Relaxed structures: WMoAl10

A uniaxial stress strained WMoAl10 along [1-100]. Positive strain is tensile. The atoms and the rest of the lattice relaxed, so that the only stress is the imposed one.

WMoAl10 (P312), -1% uniaxial strain along [1-100], relaxed in PBE (VASP):
{"group": "C2", "cell": {"a": 4.924, "b": 8.422, "c": 8.899, "beta": 90.0}, "sites": [["Al", "2a", 0, 0.3334, 0], ["Al", "2a", 0, 0.9997, 0], ["Al", "2b", 0, 0.0003, 0.5], ["Al", "2b", 0, 0.6667, 0.5], ["Al", "4c", 0.1635, 0.4999, 0.2496], ["Al", "4c", 0.1705, 0.1688, 0.2498], ["Al", "4c", 0.171, 0.8313, 0.2494], ["Mo", "2a", 0, 0.6666, 0], ["W", "2b", 0, 0.3334, 0.5]]}

WMoAl10 (P312), -0.5% uniaxial strain along [1-100], relaxed in PBE (VASP):
{"group": "C2", "cell": {"a": 4.918, "b": 8.465, "c": 8.892, "beta": 90.0}, "sites": [["Al", "2a", 0, 0.3334, 0], ["Al", "2a", 0, 0.9998, 0], ["Al", "2b", 0, 0.0002, 0.5], ["Al", "2b", 0, 0.6666, 0.5], ["Al", "4c", 0.1627, 0.4998, 0.2496], ["Al", "4c", 0.1697, 0.169, 0.2497], ["Al", "4c", 0.1701, 0.8312, 0.2495], ["Mo", "2a", 0, 0.6667, 0], ["W", "2b", 0, 0.3333, 0.5]]}

WMoAl10 (P312), +0.5% uniaxial strain along [1-100], relaxed in PBE (VASP):
{"group": "C2", "cell": {"a": 4.906, "b": 8.55, "c": 8.878, "beta": 90.0}, "sites": [["Al", "2a", 0, 0.6667, 0], ["Al", "2a", 0, 0.9998, 0], ["Al", "2b", 0, 0.0002, 0.5], ["Al", "2b", 0, 0.3333, 0.5], ["Al", "4c", 0.1611, 0.5002, 0.7504], ["Al", "4c", 0.168, 0.8307, 0.7505], ["Al", "4c", 0.1685, 0.1691, 0.7503], ["Mo", "2a", 0, 0.3333, 0], ["W", "2b", 0, "2/3", 0.5]]}

WMoAl10 (P312), +1% uniaxial strain along [1-100], relaxed in PBE (VASP):
{"group": "C2", "cell": {"a": 4.9, "b": 8.592, "c": 8.87, "beta": 90.0}, "sites": [["Al", "2a", 0, 0.6668, 0], ["Al", "2a", 0, 0.9996, 0], ["Al", "2b", 0, 0.0004, 0.5], ["Al", "2b", 0, 0.3332, 0.5], ["Al", "4c", 0.1603, 0.5002, 0.7504], ["Al", "4c", 0.1671, 0.8306, 0.7506], ["Al", "4c", 0.1676, 0.1693, 0.7502], ["Mo", "2a", 0, 0.3334, 0], ["W", "2b", 0, 0.6667, 0.5]]}

WMoAl10 (P312), +1% uniaxial strain along [1-100], other dimensions held, relaxed in PBE (VASP):
{"group": "C2", "cell": {"a": 4.912, "b": 8.592, "c": 8.885, "beta": 90.0}, "sites": [["Al", "2a", 0, 0.0003, 0], ["Al", "2a", 0, 0.3332, 0], ["Al", "2b", 0, 0.6668, 0.5], ["Al", "2b", 0, 0.9997, 0.5], ["Al", "4c", 0.1604, 0.4998, 0.2496], ["Al", "4c", 0.1676, 0.1695, 0.2495], ["Al", "4c", 0.168, 0.8307, 0.2498], ["Mo", "2a", 0, 0.6666, 0], ["W", "2b", 0, 0.3333, 0.5]]}
